Tetragonal MgMoRu2 from first principles

MgMoRu2 was modelled from MgVRu2 (P4/mmm) by replacing V by Mo.

Our DFT code relaxed the cell in r2SCAN, with our DFT code's soft PAW datasets, plane waves to 500 eV, Gaussian smearing of 0.1 eV. A copy was also relaxed with PBEsol (our DFT code).

Computing times, on virtual CPUs of a shared AMD EPYC server
Method | k-points | One run
r2SCAN (our DFT code) | 12×12×6 | 21 s on 1 CPU
PBEsol (our DFT code) | 12×12×6 | 21 s on 1 CPU
MS-PBEl (VASP) | 12×12×6 | not given
rSCAN (GPAW) | 12×12×6 | not given
HSE06 (our DFT code) | 10×10×5 | 49 s on 2 CPUs
One run is the wall time to compute the 4-atom cell from scratch, at fixed geometry with those k-points, plus any analysis of its bands, orbitals and charges, which differs between methods.

The plasma energy is the unscreened one, from the bands' slopes on the Fermi surface, which was sampled on a fine grid of its own, and not on the k-mesh. It is not the plasmon's energy, which is shifted by transitions between bands. Among metals that have been measured, Drude fits to optical data mostly come within 10% of such values for simple and noble metals. They are up to about 40% lower for transition metals and their compounds, and lower still for strongly correlated ones. The mean over directions is a root mean square, and can be far from the value in any one direction: here the values in the basal plane and along c differ by a factor of up to 1.8. The resistivity is only the part that phonons cause in a perfect, ordered crystal, by the Boltzmann equation with harmonic phonons and no thermal expansion. In tests, half of 74 compounds measured 1.1 to 2 times r2SCAN's value, or 1.2 to 2.1 times PBEsol's, in part from their defects. A quarter measured more, carbides often several times as much, and a few about a third less than was computed. The mean over directions is the inverse of the mean conductivity, and is near a polycrystal's value.

{"space_group": "P4/mmm (No. 123)", "abc_angstrom": [3.075, 3.075, 6.264], "angles": [90, 90, 90], "sites": [["Mg", "1a", 0, 0, 0], ["Mo", "1b", 0, 0, 0.5], ["Ru", "2h", 0.5, 0.5, 0.2645]]}

Property | Method and value
Formation energy (eV/atom) | r2SCAN gives −0.073, PBEsol gives −0.016
Volume per atom (Å³) | r2SCAN gives 14.81, PBEsol gives 14.60
Resistivity from phonons at 300 K (mean over directions), in μΩ cm | r2SCAN gives 25.1, PBEsol gives 23.9
Drude plasma energy (mean over directions), in eV | r2SCAN gives 4.38, PBEsol gives 4.43

It has no band gap in r2SCAN, and the states at the Fermi level are mainly Ru d and Mo d. It has none in HSE06 either. Local-orbital rev-vdW-DF2 in the program CP2K has no result, as it failed a test of convergence.

At 0 K, r2SCAN finds no imaginary vibration in a supercell of 128 atoms.